Relaxed structures: HfVMo14

One point defect at a time was put into HfVMo14: Mo vacancy (site 2 of 6); Mo vacancy (site 6 of 6). The perfect cell has 32 atoms. Its lattice was held, and the atoms relaxed.

HfVMo14 (Cmmm), relaxed in r2SCAN:
{"group": "Cmmm", "cell": {"a": 6.322, "b": 8.954, "c": 8.908}, "sites": [["Hf", "2a", 0, 0, 0], ["Mo", "2c", 0, 0.5, 0.5], ["Mo", "2d", 0, 0, 0.5], ["Mo", "4e", 0.25, 0.25, 0], ["Mo", "4f", 0.25, 0.25, 0.5], ["Mo", "8n", 0, 0.2508, 0.2498], ["Mo", "8o", 0.2459, 0.5, 0.2545], ["V", "2b", 0, 0.5, 0]]}

HfVMo14 (Cmmm), relaxed in PBEsol:
{"group": "Cmmm", "cell": {"a": 6.278, "b": 8.892, "c": 8.849}, "sites": [["Hf", "2a", 0, 0, 0], ["Mo", "2c", 0, 0.5, 0.5], ["Mo", "2d", 0, 0, 0.5], ["Mo", "4e", 0.25, 0.25, 0], ["Mo", "4f", 0.25, 0.25, 0.5], ["Mo", "8n", 0, 0.2509, 0.2498], ["Mo", "8o", 0.2461, 0.5, 0.254], ["V", "2b", 0, 0.5, 0]]}

HfVMo14 (Cmmm), relaxed in r2SCAN+D3(BJ)-ATM:
{"group": "Cmmm", "cell": {"a": 6.306, "b": 8.935, "c": 8.883}, "sites": [["Hf", "2a", 0, 0, 0], ["Mo", "2c", 0, 0.5, 0.5], ["Mo", "2d", 0, 0, 0.5], ["Mo", "4e", 0.25, 0.25, 0], ["Mo", "4f", 0.25, 0.25, 0.5], ["Mo", "8n", 0, 0.2508, 0.2497], ["Mo", "8o", 0.246, 0.5, 0.2543], ["V", "2b", 0, 0.5, 0]]}

A neutral Mo vacancy (site 2 of 6) in HfVMo14 (Cmmm), 32-atom cell, relaxed in r2SCAN:
{"group": "Immm", "cell": {"a": 6.322, "b": 8.954, "c": 17.815}, "sites": [["Hf", "4i", 0, 0, 0.2507], ["Mo", "2a", 0, 0, 0], ["Mo", "2b", 0, 0.5, 0.5], ["Mo", "2d", 0, 0.5, 0], ["Mo", "8k", 0.25, 0.25, 0.25], ["Mo", "8l", 0, 0.2487, 0.3766], ["Mo", "8l", 0, 0.2515, 0.1246], ["Mo", "8m", 0.2465, 0.5, 0.3772], ["Mo", "8m", 0.2473, 0.5, 0.1212], ["Mo", "8n", 0.2486, 0.2487, 0.5], ["V", "4j", 0, 0.5, 0.2512]]}

A neutral Mo vacancy (site 2 of 6) in HfVMo14 (Cmmm), 32-atom cell, relaxed in PBEsol:
{"group": "Immm", "cell": {"a": 6.278, "b": 8.892, "c": 17.698}, "sites": [["Hf", "4i", 0, 0, 0.2507], ["Mo", "2a", 0, 0, 0], ["Mo", "2b", 0, 0.5, 0.5], ["Mo", "2d", 0, 0.5, 0], ["Mo", "8k", 0.25, 0.25, 0.25], ["Mo", "8l", 0, 0.249, 0.3764], ["Mo", "8l", 0, 0.2516, 0.1245], ["Mo", "8m", 0.2465, 0.5, 0.377], ["Mo", "8m", 0.2475, 0.5, 0.1213], ["Mo", "8n", 0.2484, 0.2485, 0.5], ["V", "4j", 0, 0.5, 0.2507]]}

A neutral Mo vacancy (site 2 of 6) in HfVMo14 (Cmmm), 32-atom cell, relaxed in r2SCAN+D3(BJ)-ATM:
{"group": "Immm", "cell": {"a": 6.306, "b": 8.935, "c": 17.767}, "sites": [["Hf", "4i", 0, 0, 0.2508], ["Mo", "2a", 0, 0, 0], ["Mo", "2b", 0, 0.5, 0.5], ["Mo", "2d", 0, 0.5, 0], ["Mo", "8k", 0.25, 0.25, 0.25], ["Mo", "8l", 0, 0.2487, 0.3766], ["Mo", "8l", 0, 0.2515, 0.1246], ["Mo", "8m", 0.2465, 0.5, 0.3772], ["Mo", "8m", 0.2475, 0.5, 0.1212], ["Mo", "8n", 0.2485, 0.2486, 0.5], ["V", "4j", 0, 0.5, 0.2512]]}

A neutral Mo vacancy (site 6 of 6) in HfVMo14 (Cmmm), 32-atom cell, relaxed in r2SCAN:
31
Lattice="6.322 0 0 0 -8.9545 0 -3.161 4.4772 -8.9076" pbc="T T T"
Mo 1.592 -2.259 -8.898
Mo -1.567 -2.209 -8.904
Mo -1.567 2.209 -8.904
Mo 1.592 2.259 -8.898
Hf -3.057 -4.477 -8.758
Mo -0.051 -2.273 -6.697
Mo 3.148 -2.202 -6.683
Mo 3.148 2.202 -6.683
Mo -0.051 2.273 -6.697
Mo 1.484 -4.477 -6.618
Mo -1.608 0 -6.636
Mo 1.601 0 -6.632
Mo 4.729 -6.684 -4.481
Mo -0.018 -4.477 -4.453
Mo 3.164 -4.477 -4.499
Mo 4.729 -2.27 -4.481
Mo 1.569 -2.233 -4.462
Mo 0 0 -4.454
Mo 1.569 2.233 -4.462
Mo 3.153 0 -4.444
Mo 1.557 -4.477 -2.296
Mo 4.764 -4.477 -2.275
Mo 4.747 0 -2.267
Mo 0.002 -6.732 -2.213
Mo 3.165 -6.718 -2.238
Mo 0.002 -2.222 -2.213
Mo 3.165 -2.237 -2.238
Mo 1.618 0 -2.234
V -0.008 -4.477 -0.024
Hf 3.169 -4.477 -0.001
V 3.23 0 -0.043

A neutral Mo vacancy (site 6 of 6) in HfVMo14 (Cmmm), 32-atom cell, relaxed in PBEsol:
31
Lattice="6.2779 0 0 0 -8.8918 0 -3.1389 4.4459 -8.849" pbc="T T T"
Mo -1.557 -2.192 -8.847
Mo 1.581 -2.242 -8.838
Mo -1.557 2.192 -8.847
Mo 1.581 2.242 -8.838
Hf -3.034 -4.446 -8.702
Mo -0.049 -2.259 -6.652
Mo -0.049 2.259 -6.652
Mo 1.479 -4.446 -6.58
Mo 3.127 -2.191 -6.638
Mo -1.597 0 -6.597
Mo 1.585 0 -6.59
Mo 3.127 2.191 -6.638
Mo 4.697 -6.64 -4.45
Mo 3.143 -4.446 -4.471
Mo 4.697 -2.251 -4.45
Mo -0.022 -4.446 -4.429
Mo 1.558 -2.219 -4.435
Mo -0.003 0 -4.422
Mo 3.131 0 -4.414
Mo 1.558 2.219 -4.435
Mo 1.548 -4.446 -2.28
Mo 4.731 -4.446 -2.258
Mo 0.002 -6.682 -2.199
Mo 3.143 -6.672 -2.223
Mo 0.002 -2.21 -2.199
Mo 3.143 -2.22 -2.223
Mo 1.603 0 -2.219
Mo 4.712 0 -2.244
V -0.007 -4.446 -0.02
Hf 3.147 -4.446 -0.002
V 3.209 0 -0.042

A neutral Mo vacancy (site 6 of 6) in HfVMo14 (Cmmm), 32-atom cell, relaxed in r2SCAN+D3(BJ)-ATM:
31
Lattice="6.3061 0 0 0 -8.9346 0 -3.1531 4.4673 -8.8833" pbc="T T T"
Mo 1.588 -2.254 -8.874
Mo -1.563 -2.205 -8.879
Mo -1.563 2.205 -8.879
Mo 1.588 2.254 -8.874
Hf -3.048 -4.467 -8.733
Mo -0.052 -2.27 -6.68
Mo 3.141 -2.199 -6.666
Mo 3.141 2.199 -6.666
Mo -0.052 2.27 -6.68
Mo 1.48 -4.467 -6.601
Mo -1.604 0 -6.62
Mo 1.596 0 -6.615
Mo 4.718 -6.669 -4.469
Mo 3.157 -4.467 -4.49
Mo 4.718 -2.266 -4.469
Mo -0.019 -4.467 -4.442
Mo 1.565 -2.228 -4.45
Mo 0 0 -4.442
Mo 3.145 0 -4.433
Mo 1.565 2.228 -4.45
Mo 1.553 -4.467 -2.288
Mo 4.752 -4.467 -2.267
Mo 4.736 0 -2.259
Mo 0.002 -6.717 -2.206
Mo 3.158 -6.702 -2.231
Mo 0.002 -2.217 -2.206
Mo 3.158 -2.232 -2.231
Mo 1.613 0 -2.226
V -0.008 -4.467 -0.023
Hf 3.161 -4.467 -0.001
V 3.221 0 -0.043
